Relaxed structures: Ge2Si

In Ge2Si, every Si atom was replaced by C or Sn. Each began in the structure of Ge2Si, and the atoms and the lattice relaxed within its symmetry.

Ge2Si (Imm2), relaxed in TM (VASP):
{"group": "Imm2", "cell": {"a": 3.944, "b": 11.775, "c": 5.543}, "sites": [["Ge", "2a", 0, 0, 0.0086], ["Ge", "2b", 0, 0.5, 0.2504], ["Ge", "4d", 0, 0.3297, 0.9945], ["Si", "4d", 0, 0.1672, 0.251]]}

Ge2C (Imm2), relaxed in TM (VASP):
{"group": "Imm2", "cell": {"a": 3.428, "b": 10.429, "c": 4.946}, "sites": [["C", "4d", 0, 0.3275, 0.7507], ["Ge", "2a", 0, 0, 0.757], ["Ge", "2b", 0, 0.5, 0.9328], ["Ge", "4d", 0, 0.1902, 0.0294]]}

Ge2Sn (Imm2), relaxed in TM (VASP):
{"group": "Imm2", "cell": {"a": 4.183, "b": 12.62, "c": 5.958}, "sites": [["Ge", "2a", 0, 0, 0.9773], ["Ge", "2b", 0, 0.5, 0.2441], ["Ge", "4d", 0, 0.3388, 0.0139], ["Sn", "4d", 0, 0.1635, 0.2504]]}
